Relaxed structures: BC2N

The amount of S in BC2N was varied, by putting it in place of one N atom in cells of 32 and 16 atoms. In each cell the atoms and the lattice relaxed.

BC2N (P2221), relaxed in PBE (Quantum ESPRESSO):
{"group": "P222_1", "cell": {"a": 3.6, "b": 3.649, "c": 3.606}, "sites": [["B", "2a", 0.2528, 0, 0], ["C", "2b", 0.2553, 0.5, 0.5], ["C", "2d", 0.5, 0.2576, 0.25], ["N", "2c", 0, 0.2579, 0.75]]}

S substituting for N in BC2N (P2221), 12.5% S, relaxed in PBE (Quantum ESPRESSO):
32
Lattice="3.6986 3.6738 3.6625 -3.6986 3.6807 -3.6694 -3.6986 3.6738 3.6625" pbc="T T T"
C -2.728 5.546 -1.804
C -5.446 6.292 -1.027
C -1.875 2.726 -0.896
B -3.678 4.592 -0.911
C -1.869 6.41 -0.888
C -0.98 1.863 -0.012
N -2.746 3.677 -0.003
C -4.626 5.489 -0.013
C -0.98 5.492 0.005
B 0.017 2.745 0.903
C -1.875 4.628 0.889
B -3.69 6.438 0.896
B -0.119 6.314 1.035
N -0.911 3.649 1.812
C -2.745 5.54 1.805
N -4.61 7.38 1.844
C 0.954 5.489 1.851
N -0.967 7.326 1.866
B -3.818 4.714 2.621
B 0.009 4.59 2.759
C -1.863 6.401 2.765
B -3.681 8.283 2.753
S -2.784 3.674 3.663
N 0.96 3.674 3.663
C -0.927 5.539 3.668
N -2.748 7.351 3.659
C 1.83 4.618 4.544
B 0.021 6.436 4.566
C -1.863 8.301 4.553
C -1.747 4.736 4.683
C 0.971 5.482 5.46
N -0.967 7.376 5.452

S substituting for N in BC2N (P2221), 25% S, relaxed in PBE (Quantum ESPRESSO):
16
Lattice="0 3.6822 3.6868 0 -3.8597 3.8643 3.7503 -3.7709 0.0888" pbc="T T T"
C 0.997 -1.93 1.932
N 2.862 -3.94 2.103
B 0.008 0.852 2.815
C 1.798 -1.145 2.986
C 2.773 -1.982 3.831
N 0.988 -0.089 3.776
C 2.773 -5.737 3.898
S 0.897 -3.86 3.864
C 1.798 0.967 4.565
B 0.008 -1.03 4.737
C 1.965 -2.849 4.835
B 3.664 -1.163 4.881
N 2.862 -3.779 5.626
C 0.98 -2.019 5.708
B 3.664 -2.875 6.534
C 1.965 -1.188 6.58
